Relaxed structures: W2S3Te

Sheets with different numbers of (100) layers were taken from layered W2S3Te, stacked as in the bulk. Indices refer to the conventional cell of the ordered crystal (Cm). On the hexagonal axes of the simpler crystal in which S and Te aren't told apart, (100) is of the type {0001}. Each sheet stands free in vacuum, and its atoms and in-plane lattice relaxed.

W2S3Te (Cm), relaxed in rVV10:
{"group": "Cm", "cell": {"a": 13.301, "b": 3.31, "c": 5.691, "beta": 97.62}, "sites": [["S", "2a", 0.1114, 0, 0.3676], ["S", "2a", 0.3733, 0.5, 0.2973], ["S", "2a", 0.3794, 0, 0.7938], ["Te", "2a", 0.1428, 0.5, 0.8771], ["W", "2a", 0.4931, 0.5, 0.0042], ["W", "2a", 0.4937, 0, 0.4913]]}

A sheet of W2S3Te (Cm), 1 layer, relaxed in r2SCAN+D3(BJ):
6
Lattice="5.6076 0 0 0 3.2599 0 0 0 16.5527" pbc="T T F"
Te 0.938 1.63 6.528
S 3.739 0 6.94
W 5.576 0 8.467
W 2.837 1.63 8.465
S 3.73 0 10.023
S 0.939 1.63 9.955

A sheet of W2S3Te (Cm), 1 layer, relaxed in rVV10:
6
Lattice="5.6801 0 0 0 3.3054 0 0 0 16.5527" pbc="T T F"
Te 0.949 1.653 6.493
S 3.788 0 6.919
W 5.649 0 8.471
W 2.874 1.653 8.466
S 3.777 0 10.049
S 0.951 1.653 9.98

A sheet of W2S3Te (Cm), 2 layers, relaxed in r2SCAN+D3(BJ):
12
Lattice="5.6071 0 0 0 3.259 0 0 0 23.1447" pbc="T T F"
Te 0.93 1.63 6.514
S 3.734 0 6.924
W 2.832 1.63 8.447
W 5.568 0 8.453
S 0.937 1.63 9.935
S 3.718 0 10.011
Te 0.075 0 13.144
S 2.876 1.63 13.542
W 1.975 0 15.071
W 4.711 1.63 15.076
S 0.077 0 16.563
S 2.865 1.63 16.63

A sheet of W2S3Te (Cm), 2 layers, relaxed in rVV10:
12
Lattice="5.6845 0 0 0 3.3072 0 0 0 23.1447" pbc="T T F"
Te 0.944 1.654 6.465
S 3.787 0 6.888
W 5.645 0 8.441
W 2.873 1.654 8.434
S 0.952 1.654 9.944
S 3.769 0 10.024
Te 0.075 0 13.124
S 2.915 1.654 13.536
W 2.002 0 15.088
W 4.775 1.654 15.094
S 0.077 0 16.602
S 2.903 1.654 16.67

A sheet of W2S3Te (Cm), 3 layers, relaxed in r2SCAN+D3(BJ):
18
Lattice="5.6086 0 0 0 3.259 0 0 0 29.7368" pbc="T T F"
Te 0.928 1.63 6.51
S 3.732 0 6.917
W 5.563 0 8.448
W 2.832 1.63 8.441
S 0.935 1.63 9.928
S 3.715 0 10.006
Te 0.069 0 13.131
S 2.873 1.63 13.527
W 1.973 0 15.054
W 4.705 1.63 15.063
S 0.077 0 16.543
S 2.856 1.63 16.618
Te 4.817 1.63 19.74
S 2.009 0 20.14
W 3.845 0 21.673
W 1.108 1.63 21.668
S 1.999 0 23.227
S 4.818 1.63 23.159

A sheet of W2S3Te (Cm), 3 layers, relaxed in rVV10:
18
Lattice="5.6886 0 0 0 3.3088 0 0 0 29.7368" pbc="T T F"
Te 0.943 1.654 6.451
S 3.787 0 6.871
W 5.643 0 8.426
W 2.877 1.654 8.418
S 0.951 1.654 9.925
S 3.768 0 10.008
Te 0.07 0 13.096
S 2.915 1.654 13.506
W 2.003 0 15.057
W 4.772 1.654 15.066
S 0.079 0 16.567
S 2.896 1.654 16.646
Te 4.883 1.654 19.731
S 2.036 0 20.145
W 3.897 0 21.701
W 1.123 1.654 21.695
S 4.885 1.654 23.207
S 2.024 0 23.276
